Relaxed structures: PbCaSb4O12

A uniaxial stress strained PbCaSb4O12 along [1-100]. Positive strain is tensile. The atoms and the rest of the lattice relaxed, so that the only stress is the imposed one.

PbCaSb4O12 (P-31m), relaxed in PBEsol (GPAW):
{"group": "P-31m", "cell": {"a": 5.284, "c": 10.387}, "sites": [["Ca", "1b", 0, 0, 0.5], ["O", "6k", 0, 0.3669, 0.6357], ["O", "6k", 0, 0.3796, 0.1518], ["Pb", "1a", 0, 0, 0], ["Sb", "4h", "1/3", "2/3", 0.2592]]}

PbCaSb4O12 (P-31m), -2% uniaxial strain along [1-100], relaxed in PBEsol (GPAW):
{"group": "C2/m", "cell": {"a": 5.328, "b": 8.969, "c": 10.455, "beta": 90.49}, "sites": [["Ca", "2c", 0, 0, 0.5], ["O", "4i", 0.1231, 0.5, 0.848], ["O", "4i", 0.1335, 0.5, 0.3644], ["O", "8j", 0.1857, 0.1822, 0.3641], ["O", "8j", 0.1937, 0.1883, 0.8477], ["Pb", "2a", 0, 0, 0], ["Sb", "8j", 0.0009, 0.3318, 0.7407]]}

PbCaSb4O12 (P-31m), -1% uniaxial strain along [1-100], relaxed in PBEsol (GPAW):
{"group": "C2/m", "cell": {"a": 5.306, "b": 9.061, "c": 10.42, "beta": 90.24}, "sites": [["Ca", "2c", 0, 0, 0.5], ["O", "4i", 0.1216, 0.5, 0.8481], ["O", "4i", 0.1333, 0.5, 0.3644], ["O", "8j", 0.1846, 0.1828, 0.3642], ["O", "8j", 0.1917, 0.1891, 0.848], ["Pb", "2a", 0, 0, 0], ["Sb", "8j", 0.0004, 0.3326, 0.7407]]}

PbCaSb4O12 (P-31m), +1% uniaxial strain along [1-100], relaxed in PBEsol (GPAW):
{"group": "C2/m", "cell": {"a": 5.262, "b": 9.244, "c": 10.355, "beta": 90.24}, "sites": [["Ca", "2c", 0, 0, 0.5], ["O", "4i", 0.1191, 0.5, 0.1517], ["O", "4i", 0.1329, 0.5, 0.6357], ["O", "8j", 0.1824, 0.184, 0.6356], ["O", "8j", 0.1879, 0.1905, 0.1515], ["Pb", "2a", 0, 0, 0], ["Sb", "8j", 0.0005, 0.334, 0.7408]]}

PbCaSb4O12 (P-31m), +2% uniaxial strain along [1-100], relaxed in PBEsol (GPAW):
{"group": "C2/m", "cell": {"a": 5.239, "b": 9.335, "c": 10.325, "beta": 90.48}, "sites": [["Ca", "2c", 0, 0, 0.5], ["O", "4i", 0.1178, 0.5, 0.1515], ["O", "4i", 0.1328, 0.5, 0.6358], ["O", "8j", 0.1814, 0.1846, 0.6355], ["O", "8j", 0.186, 0.1911, 0.1512], ["Pb", "2a", 0, 0, 0], ["Sb", "8j", 0.0009, 0.3347, 0.7409]]}

PbCaSb4O12 (P-31m), +2% uniaxial strain along [1-100], other dimensions held, relaxed in PBEsol (GPAW):
{"group": "C2/m", "cell": {"a": 5.284, "b": 9.335, "c": 10.387, "beta": 90.0}, "sites": [["Ca", "2c", 0, 0, 0.5], ["O", "4i", 0.1191, 0.5, 0.8478], ["O", "4i", 0.1329, 0.5, 0.3636], ["O", "8j", 0.1834, 0.1846, 0.3638], ["O", "8j", 0.1886, 0.1908, 0.848], ["Pb", "2a", 0, 0, 0], ["Sb", "8j", 0.0006, 0.3342, 0.2591]]}
